Orthorhombic Ti2MoAl5 from first principles

This crystal was derived from Ti2NbAl5 (Pmmm; itself made from Ti3Al5 by substitution) by replacing Nb by Mo.

r2SCAN: meta-GGA DFT (our DFT code), gave the structure
HSE06: hybrid DFT (our DFT code), relaxed for itself
PBEsol: plane-wave DFT (our DFT code), relaxed for itself

Computing times, on virtual CPUs of a shared AMD EPYC server
Method | k-points | One run
r2SCAN (our DFT code) | 9×9×5 | 36 s on 1 CPU
PBEsol (our DFT code) | 9×9×5 | 32 s on 1 CPU
MS-PBEl (VASP) | 9×9×5 | not given
SCAN (VASP) | 9×9×5 | not given
HSE06 (our DFT code) | 7×7×4 | 50 s on 2 CPUs
HSE12s (our DFT code) | 7×7×4 | 50 s on 2 CPUs
PBEsol+DMFT (w2dynamics) | 10×8×4 | not given
One run is the wall time to compute the 8-atom cell from scratch, at fixed geometry with those k-points, plus any analysis of its bands, orbitals and charges, which differs between methods. DMFT's k-points and times are for primitive cells, which can have fewer atoms, and one run covers its bands and all the iterations of its loop.

HSE06 tends to make a metal's bands too wide and its moments too large, so a GGA is often nearer to measurement. The density of states is a broadened average over interpolated bands, and can be 20% or more from the value at the Fermi level itself.

The crystal is orthorhombic (Pmmm). Its primitive cell in JSON:
{"lattice_angstrom": [[3.7939, 0.0, 0.0], [0.0, 4.0556, 0.0], [0.0, 0.0, 8.0612]], "species": ["Al", "Al", "Al", "Al", "Al", "Ti", "Ti", "Mo"], "fractional": [[0.0, 0.0, 0.0], [0.0, 0.0, 0.5], [0.5, 0.5, 0.5], [0.5, 0.0, 0.2389], [0.5, 0.0, 0.7611], [0.0, 0.5, 0.2607], [0.0, 0.5, 0.7393], [0.5, 0.5, 0.0]]}

At 0 K, PBEsol finds an imaginary vibration in a supercell of 192 atoms, which may only come from too few k-points, though PBEsol in the program VASP finds no imaginary vibration at the zone centre.

Property | Method and value
Formation energy (eV/atom) | r2SCAN gives −0.390, HSE06 gives −0.391, PBEsol gives −0.351
Volume per atom (Å³) | r2SCAN gives 15.50, HSE06 gives 15.47, PBEsol gives 15.34
Bulk modulus (GPa) | HSE06 gives 132, PBEsol gives 130
Density of states at E_F (states/eV per atom) | r2SCAN gives 0.59, HSE06 gives 0.38, PBEsol gives 0.64
Shear modulus (GPa) | HSE06 gives 79, PBEsol gives 73

It has no band gap in r2SCAN, and the states at the Fermi level are mainly Ti d and Mo d. It has none in HSE06 or HSE12s either. Dynamical mean-field theory (PBEsol+DMFT in w2dynamics; U = 3.2 eV and J = 0.53 eV on Mo d; U = 3.7 eV and J = 0.57 eV on Ti d) describes the paramagnet at 600 K. Such results depend on U and J. The paramagnet is a Fermi liquid. It has a mass enhancement of 1.1 and no large unscreened d moment.